Relaxed structures: AgGaTe2

In AgGaTe2, every Ag atom was replaced by K or Au. Each began in the structure of AgGaTe2, and the atoms and the lattice relaxed within its symmetry.

AgGaTe2 (I-42d), relaxed in BLYP+D4 (our DFT code):
{"group": "I-42d", "cell": {"a": 6.347, "c": 12.112}, "sites": [["Ag", "4a", 0, 0, 0], ["Ga", "4b", 0, 0, 0.5], ["Te", "8d", 0.2337, 0.75, 0.625]]}

AgGaTe2 (I-42d), relaxed in B1WC (VASP):
{"group": "I-42d", "cell": {"a": 6.269, "c": 12.034}, "sites": [["Ag", "4a", 0, 0, 0], ["Ga", "4b", 0, 0, 0.5], ["Te", "8d", 0.2332, 0.75, 0.625]]}

KGaTe2 (I-42d), unstable to distortion according to a learned potential, relaxed in r2SCAN+D3(BJ) (GPAW):
{"group": "I-42d", "cell": {"a": 7.84, "c": 9.11}, "sites": [["Ga", "4b", 0, 0, 0.5], ["K", "4a", 0, 0, 0], ["Te", "8d", 0.1661, 0.75, 0.625]]}

KGaTe2 (I-42d), unstable to distortion according to a learned potential, relaxed in B1WC (VASP):
{"group": "I-42d", "cell": {"a": 7.819, "c": 9.173}, "sites": [["Ga", "4b", 0, 0, 0.5], ["K", "4a", 0, 0, 0], ["Te", "8d", 0.1646, 0.75, 0.625]]}

AuGaTe2 (I-42d), relaxed in BLYP+D4 (our DFT code):
{"group": "I-42d", "cell": {"a": 6.281, "c": 12.278}, "sites": [["Au", "4a", 0, 0, 0], ["Ga", "4b", 0, 0, 0.5], ["Te", "8d", 0.2392, 0.75, 0.625]]}

AuGaTe2 (I-42d), relaxed in r2SCAN+D3(BJ) (GPAW):
{"group": "I-42d", "cell": {"a": 6.221, "c": 12.184}, "sites": [["Au", "4a", 0, 0, 0], ["Ga", "4b", 0, 0, 0.5], ["Te", "8d", 0.239, 0.75, 0.625]]}

AuGaTe2 (I-42d), relaxed in B1WC (VASP):
{"group": "I-42d", "cell": {"a": 6.186, "c": 12.156}, "sites": [["Au", "4a", 0, 0, 0], ["Ga", "4b", 0, 0, 0.5], ["Te", "8d", 0.2407, 0.75, 0.625]]}

AuGaTe2 (I-42d), held on the lattice of AgGaTe2, relaxed in r2SCAN (our DFT code):
{"group": "I-42d", "cell": {"a": 6.364, "c": 12.13}, "sites": [["Au", "4a", 0, 0, 0], ["Ga", "4b", 0, 0, 0.5], ["Te", "8d", 0.2396, 0.75, 0.625]]}

AuGaTe2 (I-42d), held on the lattice of AgGaTe2, relaxed in PBEsol (GPAW):
{"group": "I-42d", "cell": {"a": 6.263, "c": 12.145}, "sites": [["Au", "4a", 0, 0, 0], ["Ga", "4b", 0, 0, 0.5], ["Te", "8d", 0.2433, 0.75, 0.625]]}

AuGaTe2 (I-42d), held on the lattice of AgGaTe2, relaxed in BLYP+D4 (our DFT code):
{"group": "I-42d", "cell": {"a": 6.347, "c": 12.112}, "sites": [["Au", "4a", 0, 0, 0], ["Ga", "4b", 0, 0, 0.5], ["Te", "8d", 0.2389, 0.75, 0.625]]}

AuGaTe2 (I-42d), held on the lattice of AgGaTe2, relaxed in r2SCAN+D3(BJ) (GPAW):
{"group": "I-42d", "cell": {"a": 6.314, "c": 12.031}, "sites": [["Au", "4a", 0, 0, 0], ["Ga", "4b", 0, 0, 0.5], ["Te", "8d", 0.2387, 0.75, 0.625]]}

AuGaTe2 (I-42d), held on the lattice of AgGaTe2, relaxed in B1WC (VASP):
{"group": "I-42d", "cell": {"a": 6.269, "c": 12.034}, "sites": [["Au", "4a", 0, 0, 0], ["Ga", "4b", 0, 0, 0.5], ["Te", "8d", 0.2406, 0.75, 0.625]]}

AuGaTe2 (I-42d), held on the lattice of AgGaTe2, relaxed in HSE06 (VASP):
{"group": "I-42d", "cell": {"a": 6.374, "c": 12.147}, "sites": [["Au", "4a", 0, 0, 0], ["Ga", "4b", 0, 0, 0.5], ["Te", "8d", 0.2377, 0.75, 0.625]]}
